Relaxed structures: HfGeTe4

One point defect at a time was put into HfGeTe4: Ge vacancy; Te vacancy (site 2 of 4); Ge interstitial. The perfect cell has 36 atoms. Its lattice was held, and the atoms relaxed.

HfGeTe4 (Cmc21), relaxed in PBE+D3(BJ) (GPAW):
{"group": "Cmc2_1", "cell": {"a": 3.965, "b": 15.573, "c": 10.877}, "sites": [["Ge", "4a", 0, 0.228, 0.5403], ["Hf", "4a", 0, 0.35, 0.7289], ["Te", "4a", 0, 0.0116, 0.2586], ["Te", "4a", 0, 0.1007, 0.0375], ["Te", "4a", 0, 0.2803, 0.3017], ["Te", "4a", 0, 0.3842, 0.0008]]}

A neutral Ge vacancy in HfGeTe4 (Cmc21), 36-atom cell, spin-polarized, relaxed in PBE+D3(BJ) (GPAW):
35
Lattice="-5.9473 7.7863 0 5.9473 7.7863 0 0 0 -10.8765" pbc="T T T"
Te 0 5.971 -10.861
Te 3.965 5.971 -10.861
Te -2.026 3.437 -8.695
Te 1.982 3.403 -8.698
Te 0.044 11.223 -8.695
Te 1.982 7.604 -8.231
Te -1.935 7.651 -8.205
Te -0.047 15.438 -8.205
Hf -3.965 5.521 -8.048
Hf 0.004 5.448 -7.913
Hf 3.961 5.448 -7.913
Ge -0.068 3.536 -5.866
Te -2.072 6.117 -5.883
Ge -1.914 11.322 -5.866
Te 0.089 13.903 -5.883
Te 1.982 6.214 -5.831
Te -3.965 9.592 -5.43
Te 0.147 9.718 -5.397
Te 3.818 9.718 -5.397
Te 1.982 12.019 -3.406
Te -0.006 4.36 -3.274
Te -1.977 12.146 -3.274
Te -0.013 0.211 -2.896
Te -1.969 7.997 -2.896
Te 1.982 7.932 -2.78
Hf -3.965 10.118 -2.491
Hf 0.014 10.113 -2.483
Hf 3.951 10.113 -2.483
Te 0.006 1.525 -0.416
Ge -2.012 4.247 -0.427
Ge 1.982 4.213 -0.406
Te -1.989 9.311 -0.416
Te 1.982 9.337 -0.385
Ge 0.029 12.033 -0.427
Te -3.965 6.049 -0.064

A neutral Te vacancy (site 2 of 4) in HfGeTe4 (Cmc21), 36-atom cell, relaxed in PBE+D3(BJ) (GPAW):
35
Lattice="-5.9473 7.7863 0 5.9473 7.7863 0 0 0 -10.8765" pbc="T T T"
Te -1.995 3.37 -8.772
Te 0.012 11.157 -8.772
Te 1.982 3.355 -8.744
Te 1.982 7.524 -8.376
Te -1.97 7.562 -8.31
Te -0.013 15.349 -8.31
Hf -3.965 5.421 -7.996
Hf -0.005 5.387 -7.978
Hf 3.97 5.387 -7.978
Ge -0.001 3.499 -5.859
Te -1.99 6.187 -5.903
Te 1.982 6.209 -5.927
Ge -1.981 11.285 -5.859
Ge 1.982 11.323 -5.947
Te 0.007 13.973 -5.903
Te -3.965 9.528 -5.464
Te 0.056 9.52 -5.475
Te 3.909 9.52 -5.475
Te 1.982 12.174 -3.371
Te 0.067 4.413 -3.301
Te -2.049 12.199 -3.301
Te -0.06 0.153 -2.861
Te -1.922 7.939 -2.861
Hf -0.075 10.186 -2.611
Hf 4.04 10.186 -2.611
Hf -3.965 10.079 -2.526
Te 1.982 8.98 -1.092
Te -0.01 1.563 -0.473
Ge -2.018 4.176 -0.47
Ge 1.982 4.202 -0.459
Te -1.972 9.349 -0.473
Ge 0.035 11.963 -0.47
Te -0.021 5.937 -0.058
Te 3.986 5.937 -0.058
Te -3.965 5.963 -0.072

A neutral Ge interstitial in HfGeTe4 (Cmc21), 36-atom cell, spin-polarized, relaxed in PBE+D3(BJ) (GPAW):
37
Lattice="-5.9473 7.7863 0 5.9473 7.7863 0 0 0 -10.8765" pbc="T T T"
Te -3.965 6 -10.875
Te -1.998 3.441 -8.725
Te 1.982 3.394 -8.742
Te 0.016 11.227 -8.725
Te -1.966 7.617 -8.359
Te -0.016 15.403 -8.359
Te 1.982 7.645 -8.292
Hf 0.051 5.44 -8.017
Hf 3.914 5.44 -8.017
Hf -3.965 5.487 -7.942
Ge -0.056 3.565 -5.901
Te -1.831 6.181 -5.936
Te 1.982 6.207 -5.899
Ge 1.982 11.32 -5.892
Ge -1.926 11.351 -5.901
Te -0.151 13.967 -5.936
Te -3.965 9.622 -5.465
Te -0.002 9.566 -5.427
Te 3.967 9.566 -5.427
Ge -3.965 7.129 -4.215
Te 0.024 4.311 -3.282
Te -2.006 12.097 -3.282
Te 1.982 12.083 -3.262
Te 1.982 7.976 -2.837
Te -1.877 7.84 -2.637
Te 5.842 7.84 -2.637
Hf -0.031 10.105 -2.456
Hf 3.996 10.105 -2.456
Hf -3.965 10.032 -2.419
Ge 1.982 4.231 -0.469
Ge -1.975 4.252 -0.436
Te 1.982 9.364 -0.398
Ge -0.007 12.038 -0.436
Te 0.005 1.747 -0.261
Te -1.987 9.533 -0.261
Te 0.016 5.991 -0.051
Te 3.949 5.991 -0.051
